Relaxed structures: PtAl2

Films of PtAl2 with (100) faces were cut to different thicknesses. Each has the bulk's composition, and bare surfaces. The in-plane lattice was held at the bulk's, and all atoms relaxed.

The (100) surface of PtAl2 (I4/mcm), 6.1 Å film, relaxed in PBE:
12
Lattice="6.0843 0 0 0 5.3296 0 0 0 17.9835" pbc="T T F"
Al 1.175 0 6.739
Al 4.909 2.665 6.739
Pt 3.042 1.332 7.736
Pt 3.042 3.997 7.736
Al 5.098 0 8.232
Al 0.986 2.665 8.232
Al 2.056 0 9.751
Al 4.028 2.665 9.751
Pt 0 1.332 10.247
Pt 0 3.997 10.247
Al 4.217 0 11.244
Al 1.867 2.665 11.244

The (100) surface of PtAl2 (I4/mcm), 6.1 Å film, relaxed in r2SCAN:
12
Lattice="6.0365 0 0 0 5.2879 0 0 0 17.9835" pbc="T T F"
Al 1.188 0 6.746
Al 4.848 2.644 6.746
Pt 3.018 1.322 7.756
Pt 3.018 3.966 7.756
Al 5.064 0 8.225
Al 0.973 2.644 8.225
Al 2.046 0 9.759
Al 3.991 2.644 9.759
Pt 0 1.322 10.227
Pt 0 3.966 10.227
Al 4.206 0 11.238
Al 1.83 2.644 11.238

The (100) surface of PtAl2 (I4/mcm), 9.1 Å film, relaxed in PBE:
18
Lattice="6.0843 0 0 0 5.3296 0 0 0 21.0222" pbc="T T F"
Al 1.048 0 6.7
Al 5.037 2.665 6.7
Pt 3.042 1.332 7.558
Pt 3.042 3.997 7.558
Al 5.032 0 8.466
Al 1.052 2.665 8.466
Al 2.077 0 9.587
Al 4.008 2.665 9.587
Pt 0 1.332 10.511
Pt 0 3.997 10.511
Al 4.008 0 11.435
Al 2.077 2.665 11.435
Al 1.052 0 12.557
Al 5.032 2.665 12.557
Pt 3.042 1.332 13.464
Pt 3.042 3.997 13.464
Al 5.037 0 14.322
Al 1.048 2.665 14.322

The (100) surface of PtAl2 (I4/mcm), 9.1 Å film, relaxed in r2SCAN:
18
Lattice="6.0365 0 0 0 5.2879 0 0 0 21.0222" pbc="T T F"
Al 1.028 0 6.765
Al 5.008 2.644 6.765
Pt 3.018 1.322 7.568
Pt 3.018 3.966 7.568
Al 4.963 0 8.511
Al 1.073 2.644 8.511
Al 2.062 0 9.59
Al 3.975 2.644 9.59
Pt 0 1.322 10.511
Pt 0 3.966 10.511
Al 3.975 0 11.432
Al 2.062 2.644 11.432
Al 1.073 0 12.511
Al 4.963 2.644 12.511
Pt 3.018 1.322 13.454
Pt 3.018 3.966 13.454
Al 5.008 0 14.257
Al 1.028 2.644 14.257

The (100) surface of PtAl2 (I4/mcm), 12.2 Å film, relaxed in PBE:
24
Lattice="6.0843 0 0 0 5.3296 0 0 0 24.061" pbc="T T F"
Al 1.059 0 6.797
Al 5.025 2.665 6.797
Pt 3.042 1.332 7.603
Pt 3.042 3.997 7.603
Al 5.014 0 8.467
Al 1.07 2.665 8.467
Al 2.116 0 9.666
Al 3.968 2.665 9.666
Pt 0 1.332 10.471
Pt 0 3.997 10.471
Al 4.042 0 11.522
Al 2.042 2.665 11.522
Al 1 0 12.539
Al 5.084 2.665 12.539
Pt 3.042 1.332 13.59
Pt 3.042 3.997 13.59
Al 5.158 0 14.395
Al 0.926 2.665 14.395
Al 1.972 0 15.594
Al 4.112 2.665 15.594
Pt 0 1.332 16.458
Pt 0 3.997 16.458
Al 4.101 0 17.264
Al 1.983 2.665 17.264

The (100) surface of PtAl2 (I4/mcm), 12.2 Å film, relaxed in r2SCAN:
24
Lattice="6.0365 0 0 0 5.2879 0 0 0 24.061" pbc="T T F"
Al 1.049 0 6.846
Al 4.988 2.644 6.846
Pt 3.018 1.322 7.629
Pt 3.018 3.966 7.629
Al 4.959 0 8.51
Al 1.077 2.644 8.51
Al 2.096 0 9.675
Al 3.94 2.644 9.675
Pt 0 1.322 10.483
Pt 0 3.966 10.483
Al 4.019 0 11.538
Al 2.018 2.644 11.538
Al 1.001 0 12.523
Al 5.036 2.644 12.523
Pt 3.018 1.322 13.578
Pt 3.018 3.966 13.578
Al 5.114 0 14.386
Al 0.922 2.644 14.386
Al 1.941 0 15.551
Al 4.095 2.644 15.551
Pt 0 1.322 16.432
Pt 0 3.966 16.432
Al 4.067 0 17.215
Al 1.969 2.644 17.215

The (100) surface of PtAl2 (I4/mcm), 15.2 Å film, relaxed in PBE:
30
Lattice="6.0843 0 0 0 5.3296 0 0 0 27.0997" pbc="T T F"
Al 1.04 0 6.798
Al 5.044 2.665 6.798
Pt 3.042 1.332 7.579
Pt 3.042 3.997 7.579
Al 5.011 0 8.483
Al 1.073 2.665 8.483
Al 2.101 0 9.636
Al 3.983 2.665 9.636
Pt 0 1.332 10.494
Pt 0 3.997 10.494
Al 4.032 0 11.505
Al 2.052 2.665 11.505
Al 0.968 0 12.587
Al 5.116 2.665 12.587
Pt 3.042 1.332 13.55
Pt 3.042 3.997 13.55
Al 5.116 0 14.513
Al 0.968 2.665 14.513
Al 2.052 0 15.595
Al 4.032 2.665 15.595
Pt 0 1.332 16.606
Pt 0 3.997 16.606
Al 3.983 0 17.463
Al 2.101 2.665 17.463
Al 1.073 0 18.617
Al 5.011 2.665 18.617
Pt 3.042 1.332 19.521
Pt 3.042 3.997 19.521
Al 5.044 0 20.302
Al 1.04 2.665 20.302

The (100) surface of PtAl2 (I4/mcm), 15.2 Å film, relaxed in r2SCAN:
30
Lattice="6.0365 0 0 0 5.2879 0 0 0 27.0997" pbc="T T F"
Al 1.019 0 6.861
Al 5.017 2.644 6.861
Pt 3.018 1.322 7.604
Pt 3.018 3.966 7.604
Al 4.941 0 8.555
Al 1.095 2.644 8.555
Al 2.08 0 9.652
Al 3.956 2.644 9.652
Pt 0 1.322 10.523
Pt 0 3.966 10.523
Al 4 0 11.519
Al 2.037 2.644 11.519
Al 0.978 0 12.574
Al 5.058 2.644 12.574
Pt 3.018 1.322 13.55
Pt 3.018 3.966 13.55
Al 5.058 0 14.525
Al 0.978 2.644 14.525
Al 2.037 0 15.581
Al 4 2.644 15.581
Pt 0 1.322 16.577
Pt 0 3.966 16.577
Al 3.956 0 17.448
Al 2.08 2.644 17.448
Al 1.095 0 18.545
Al 4.941 2.644 18.545
Pt 3.018 1.322 19.496
Pt 3.018 3.966 19.496
Al 5.017 0 20.239
Al 1.019 2.644 20.239
